Relaxed structures: Si4Ge3Sn

One point defect at a time was put into Si4Ge3Sn: Si vacancy (next to 1 Ge and 3 Sn); Si vacancy (next to 4 Si); Ge vacancy (site 2 of 3). The perfect cell has 32 atoms. Its lattice was held, and the atoms relaxed.

Si4Ge3Sn (P3m1), relaxed in PBE:
{"group": "P3m1", "cell": {"a": 4.034, "c": 13.29}, "sites": [["Ge", "1a", 0, 0, 0.3914], ["Ge", "1a", 0, 0, 0.915], ["Ge", "1c", "2/3", "1/3", 0.851], ["Si", "1a", 0, 0, 0.0974], ["Si", "1b", "1/3", "2/3", 0.1522], ["Si", "1b", "1/3", "2/3", 0.3324], ["Si", "1c", "2/3", "1/3", 0.6683], ["Sn", "1a", 0, 0, 0.5924]]}

A neutral Si vacancy (next to 1 Ge and 3 Sn) in Si4Ge3Sn (P3m1), 32-atom cell, relaxed in PBE:
{"group": "P3m1", "cell": {"a": 8.069, "c": 13.29}, "sites": [["Ge", "1a", 0, 0, 0.1692], ["Ge", "1b", "1/3", "2/3", 0.0853], ["Ge", "1b", "1/3", "2/3", 0.6078], ["Ge", "3d", 0.3267, 0.1634, 0.0887], ["Ge", "3d", 0.3315, 0.1657, 0.6053], ["Ge", "3d", 0.5003, 0.0005, 0.1492], ["Si", "1b", "1/3", "2/3", 0.9028], ["Si", "1c", "2/3", "1/3", 0.6646], ["Si", "1c", "2/3", "1/3", 0.8482], ["Si", "3d", 0.1662, 0.3324, 0.6672], ["Si", "3d", 0.1663, 0.3327, 0.8481], ["Si", "3d", 0.3321, 0.166, 0.9042], ["Si", "3d", 0.5019, 0.0038, 0.3318], ["Sn", "1b", "1/3", "2/3", 0.4057], ["Sn", "3d", 0.2964, 0.1482, 0.4003]]}

A neutral Si vacancy (next to 4 Si) in Si4Ge3Sn (P3m1), 32-atom cell, relaxed in PBE:
{"group": "P3m1", "cell": {"a": 8.069, "c": 13.29}, "sites": [["Ge", "1b", "1/3", "2/3", 0.1524], ["Ge", "1c", "2/3", "1/3", 0.085], ["Ge", "1c", "2/3", "1/3", 0.6058], ["Ge", "3d", 0.1601, 0.3203, 0.6146], ["Ge", "3d", 0.1673, 0.3346, 0.0801], ["Ge", "3d", 0.3315, 0.1658, 0.1467], ["Si", "1a", 0, 0, 0.7002], ["Si", "1b", "1/3", "2/3", 0.3373], ["Si", "1c", "2/3", "1/3", 0.903], ["Si", "3d", 0.0011, 0.5006, 0.6639], ["Si", "3d", 0.1759, 0.3517, 0.8985], ["Si", "3d", 0.3309, 0.1655, 0.33], ["Si", "3d", 0.5016, 0.0033, 0.8428], ["Sn", "1c", "2/3", "1/3", 0.4042], ["Sn", "3d", 0.1648, 0.3297, 0.4115]]}

A neutral Ge vacancy (site 2 of 3) in Si4Ge3Sn (P3m1), 32-atom cell, relaxed in PBE:
{"group": "P3m1", "cell": {"a": 8.069, "c": 13.29}, "sites": [["Ge", "1a", 0, 0, 0.6086], ["Ge", "1c", "2/3", "1/3", 0.1473], ["Ge", "3d", 0.0011, 0.5005, 0.0847], ["Ge", "3d", 0.1595, 0.319, 0.1436], ["Ge", "3d", 0.5005, 0.0009, 0.6096], ["Si", "1a", 0, 0, 0.9179], ["Si", "1b", "1/3", "2/3", 0.6677], ["Si", "1b", "1/3", "2/3", 0.8485], ["Si", "1c", "2/3", "1/3", 0.3302], ["Si", "3d", 0.1671, 0.3342, 0.3262], ["Si", "3d", 0.3285, 0.1643, 0.8521], ["Si", "3d", 0.3312, 0.1656, 0.6702], ["Si", "3d", 0.5006, 0.0011, 0.9026], ["Sn", "1a", 0, 0, 0.407], ["Sn", "3d", 0.5001, 0.0003, 0.4068]]}
